Relaxed structures: Mg3P2

In Mg3P2, every P atom was replaced by As or Sb. Each began in the structure of Mg3P2, and the atoms and the lattice relaxed within its symmetry.

Mg3P2 (Pn-3m), relaxed in PBE (VASP):
{"group": "Pn-3m", "origin": 2, "cell": {"a": 6.02}, "sites": [["Mg", "6d", 0.25, 0.25, 0.75], ["P", "4b", 0, 0, 0]]}

Mg3P2 (Pn-3m), relaxed in r2SCAN+D3(BJ) (our DFT code):
{"group": "Pn-3m", "origin": 2, "cell": {"a": 5.956}, "sites": [["Mg", "6d", 0.25, 0.25, 0.75], ["P", "4b", 0, 0, 0]]}

Mg3P2 (Pn-3m), relaxed in LDA (CP2K):
{"group": "Pn-3m", "origin": 2, "cell": {"a": 5.984}, "sites": [["Mg", "6d", 0.25, 0.25, 0.75], ["P", "4b", 0, 0, 0]]}

Mg3As2 (Pn-3m), unstable to distortion according to a learned potential, relaxed in PBE (VASP):
{"group": "Pn-3m", "origin": 2, "cell": {"a": 6.215}, "sites": [["As", "4b", 0, 0, 0], ["Mg", "6d", 0.25, 0.25, 0.75]]}

Mg3As2 (Pn-3m), unstable to distortion according to a learned potential, relaxed in r2SCAN+D3(BJ) (our DFT code):
{"group": "Pn-3m", "origin": 2, "cell": {"a": 6.124}, "sites": [["As", "4b", 0, 0, 0], ["Mg", "6d", 0.25, 0.25, 0.75]]}

Mg3As2 (Pn-3m), unstable to distortion according to a learned potential, relaxed in LDA (CP2K):
{"group": "Pn-3m", "origin": 2, "cell": {"a": 6.147}, "sites": [["As", "4b", 0, 0, 0], ["Mg", "6d", 0.25, 0.25, 0.75]]}

Mg3Sb2 (Pn-3m), unstable to distortion according to a learned potential, relaxed in PBE (VASP):
{"group": "Pn-3m", "origin": 2, "cell": {"a": 6.672}, "sites": [["Mg", "6d", 0.25, 0.25, 0.75], ["Sb", "4b", 0, 0, 0]]}

Mg3Sb2 (Pn-3m), unstable to distortion according to a learned potential, relaxed in LDA (CP2K):
{"group": "Pn-3m", "origin": 2, "cell": {"a": 6.598}, "sites": [["Mg", "6d", 0.25, 0.25, 0.75], ["Sb", "4b", 0, 0, 0]]}

Mg3As2 (Pn-3m), held on the lattice of Mg3P2, relaxed in PBE (VASP):
{"group": "Pn-3m", "origin": 2, "cell": {"a": 6.02}, "sites": [["As", "4b", 0, 0, 0], ["Mg", "6d", 0.25, 0.25, 0.75]]}

Mg3As2 (Pn-3m), held on the lattice of Mg3P2, relaxed in LDA (CP2K):
{"group": "Pn-3m", "origin": 2, "cell": {"a": 5.984}, "sites": [["As", "4b", 0, 0, 0], ["Mg", "6d", 0.25, 0.25, 0.75]]}
